Relaxed structures: ZrNbZn6

The Zr and Nb atoms of ZrNbZn6 were arranged in different patterns on the sites that they share. All patterns used one cell of 24 atoms with 6 of these sites, and the atoms and the lattice relaxed.

ZrNbZn6 (Cmmm), P4/mmm order, relaxed in r2SCAN:
{"group": "Cmmm", "cell": {"a": 5.621, "b": 5.624, "c": 7.899}, "sites": [["Nb", "2d", 0, 0, 0.5], ["Zn", "2b", 0, 0.5, 0], ["Zn", "2c", 0, 0.5, 0.5], ["Zn", "8m", 0.25, 0.25, 0.2585], ["Zr", "2a", 0, 0, 0]]}

ZrNbZn6 (Cmmm), P4/mmm order, relaxed in PBEsol:
{"group": "Cmmm", "cell": {"a": 5.584, "b": 5.587, "c": 7.843}, "sites": [["Nb", "2d", 0, 0, 0.5], ["Zn", "2b", 0, 0.5, 0], ["Zn", "2c", 0, 0.5, 0.5], ["Zn", "8m", 0.25, 0.25, 0.2577], ["Zr", "2a", 0, 0, 0]]}

ZrNbZn6 (Cmmm), Cmmm order, relaxed in PBEsol:
{"group": "Cmmm", "cell": {"a": 5.575, "b": 16.734, "c": 7.861}, "sites": [["Nb", "2a", 0, 0, 0], ["Nb", "4j", 0, 0.3373, 0.5], ["Zn", "2b", 0, 0.5, 0], ["Zn", "2c", 0, 0.5, 0.5], ["Zn", "4i", 0, 0.1631, 0], ["Zn", "4j", 0, 0.1691, 0.5], ["Zn", "8m", 0.25, 0.25, 0.2602], ["Zn", "16r", 0.2499, 0.4165, 0.2486], ["Zr", "2d", 0, 0, 0.5], ["Zr", "4i", 0, 0.3288, 0]]}

ZrNbZn6 (Amm2), relaxed in PBEsol:
{"group": "Amm2", "cell": {"a": 7.825, "b": 5.594, "c": 16.759}, "sites": [["Nb", "2a", 0, 0, 0.6692], ["Nb", "2b", 0.5, 0, 0.3321], ["Nb", "2b", 0.5, 0, 0.6651], ["Zn", "2a", 0, 0, 0.1662], ["Zn", "2a", 0, 0, 0.5027], ["Zn", "2a", 0, 0, 0.8311], ["Zn", "2b", 0.5, 0, 0.1691], ["Zn", "2b", 0.5, 0, 0.4996], ["Zn", "2b", 0.5, 0, 0.8313], ["Zn", "8f", 0.2486, 0.2437, 0.5856], ["Zn", "8f", 0.2541, 0.2468, 0.7488], ["Zn", "8f", 0.255, 0.2468, 0.4155], ["Zr", "2a", 0, 0, 0.3326], ["Zr", "2a", 0, 0, 0.9983], ["Zr", "2b", 0.5, 0, 0.0028]]}
